Crystal record: Sr4MgAsP7 (Cm)

Sr4MgAsP7 was built from Ca5P8 (C2/m) by replacing 12.5% of the P by As in an ordered pattern, then replacing Ca by Sr, then replacing 20% of the Sr by Mg in an ordered pattern.

Method
The geometry is from r2SCAN (our DFT code, 500 eV cutoff) under symmetry constraints. Single-point runs followed with the hybrid HSE06 (VASP). Values from PBEsol (our DFT code) follow a separate relaxation.

Computing times, on virtual CPUs of a shared AMD EPYC server
Method | k-points | One run
r2SCAN (our DFT code) | 5×5×4 | 2.9 min on 1 CPU
PBEsol (our DFT code) | 5×5×4 | 77 s on 1 CPU
HSE06 (VASP) | 3×3×2 | not given
DSH (VASP) | 3×3×2 | not given
One run is the wall time to compute the 13-atom cell from scratch, at fixed geometry with those k-points, plus any analysis of its bands, orbitals and charges, which differs between methods. One run of DSH (VASP) leaves out the run for its permittivity.

The formation energy's elemental references include orthorhombic P.

Structure
{"space_group": "Cm (No. 8)", "abc_angstrom": [7.245, 12.337, 7.847], "angles": [90, 111.42, 90], "sites": [["As", "2a", 0.2828, 0, 0.7317], ["P", "2a", 0.7032, 0, 0.2723], ["P", "2a", 0.4434, 0, 0.3403], ["P", "2a", 0.5615, 0, 0.662], ["P", "4b", 0.2515, 0.3596, 0.757], ["P", "4b", 0.2494, 0.1396, 0.2439], ["Mg", "2a", 0.0108, 0, 0.992], ["Sr", "4b", 0.0035, 0.3227, 0.0032], ["Sr", "4b", 0.4947, 0.3284, 0.4967]]}

Properties
Method | Band gap (eV) | Formation energy (eV/atom) | Volume per atom (Å³) | Mean static permittivity
r2SCAN | 1.27 | −0.943 | 25.11 | 16.1
HSE06 | 1.66 | n/a | n/a | n/a
PBEsol | 0.83 | −0.799 | 24.29 | n/a

In r2SCAN the gap is indirect; the valence edge is mainly P p; the conduction edge is mainly Sr d and P p.

Stability
At 0 K, r2SCAN finds no imaginary vibration at the zone centre. Its r2SCAN energy of mixing from Sr5AsP7 and Mg5AsP7 in the Cm structure is +5 meV/atom.